Na4Cr3Fe3O12 (F222)

The starting structure is that of Li4Cr3Mn3O12 (F222), with Mn replaced by Fe, and Li replaced by Na.

Method
VASP relaxed the atoms and the lattice in PBE+U, with PBE PAW potentials (O, Na_pv, Cr_pv, Fe_pv), a 520 eV cutoff, Gaussian smearing of 0.05 eV, U = 3.7 eV on Cr d, U = 5.3 eV on Fe d and 5×5×5 k-points along the computed cell's own vectors. r2SCAN was run once at that geometry, with no U, from the same starting spins. Its potential for Cr has the 3p shell in the core. The spins are collinear and spin–orbit coupling is left out, so no moment has an orbital part. An atom's moment is the part within a sphere round it, so the atoms' moments needn't add up to the cell's. In a test, such moments on V to Ni lay typically 0.2 to 0.4 μB from measured ordered moments. In a test, a search of spin orders like the one below ended with antiparallel spins for three in four known antiferromagnets, and with parallel ones for seven in eight ferromagnets.

Computing times, on virtual CPUs of a shared server
Method | k-points | Work | Runs | Total CPU time
PBE+U (VASP) | 5×5×5 | 1 cell of 22 atoms, relaxed | 8 | 6 h
r2SCAN (VASP) | 5×5×5 | 1 cell of 22 atoms, fixed geometry | 1 | 64 min
A total includes any relaxation, mostly from another method's geometry, and further runs for band edges, spin states, other properties or references, whose cells and meshes can differ.

A machine-learned potential finds that the relaxed structure, once disturbed, distorts and gains about 50 meV per atom or more. In a metal, r2SCAN tends to overstate moments. The PBE+U formation energy is against the pure elements, each relaxed by the same method but with no U on Cr or Fe. It includes the fitted corrections of Wang et al. (2021) that the Materials Project uses: −0.687 eV for each O, −1.999 eV for each Cr and −2.256 eV for each Fe. In a test on known compounds, such values lay typically 0.05 eV per atom from measured enthalpies, and over 0.18 in one case of ten. It doesn't show whether the crystal is stable against other compounds.

Results
Net spin moment of the 22-atom cell: PBE+U gives 22.00 μB, r2SCAN gives 22.04 μB
Formation energy: PBE+U gives −1.736 eV/atom
Volume: PBE+U gives 11.00 Å³ per atom

In PBE+U the state given has parallel spins, and no gap or one of under 0.1 eV. Its spins started with sizes of 4 μB on Cr and 5 μB on Fe. The crystal was first relaxed from a start with parallel spins, and two other patterns of signs were then tried at that geometry. The first state is the one given. The nearest other had antiparallel spins that don't cancel, with a net moment of 4.84 μB for this cell, and lay within 1 meV per atom of Cr or Fe of it, above or below. So small a difference leaves the true order open. The relaxation kept the symmetry of the atoms and their starting spins. Any distortions of under 0.02 Å were then averaged out.

Structure
The crystal is orthorhombic (F222). Its 22-atom cell in POSCAR format:
Na4Cr3Fe3O12
1.0
2.9906 4.5315 0
-2.9906 4.5315 0
2.9906 0 8.9309
O Na Cr Fe
12 4 3 3
Direct
0.7919 0.7919 0
0.545 0.8864 0.3347
0.6322 0.3052 0.165
0.8864 0.545 0.6653
0.8598 0.2028 0.835
0.2028 0.8598 0.165
0.9632 0.9632 0.5
0.1202 0.4483 0.3347
0.2081 0.2081 0
0.3052 0.6322 0.835
0.4483 0.1202 0.6653
0.5368 0.5368 0.5
0.1682 0.8318 0.6637
0.8318 0.1682 0.3363
0.5817 0.9183 0.8365
0.9183 0.5817 0.1635
0.0866 0.4134 0.8269
0.4134 0.0866 0.1731
0.75 0.75 0.5
0 0 0
0.3355 0.6645 0.329
0.6645 0.3355 0.671

Spin moments in μB, in the same order of atoms:
PBE+U: 0.00 0.03 0.03 0.03 0.03 0.03 0.02 0.03 0.00 0.03 0.03 0.02 0.00 0.00 0.00 0.00 2.93 2.93 2.87 4.08 4.19 4.19
r2SCAN: 0.07 0.11 0.14 0.11 0.14 0.14 0.11 0.11 0.07 0.14 0.11 0.11 0.00 0.00 0.00 0.00 2.84 2.84 2.75 3.75 3.92 3.92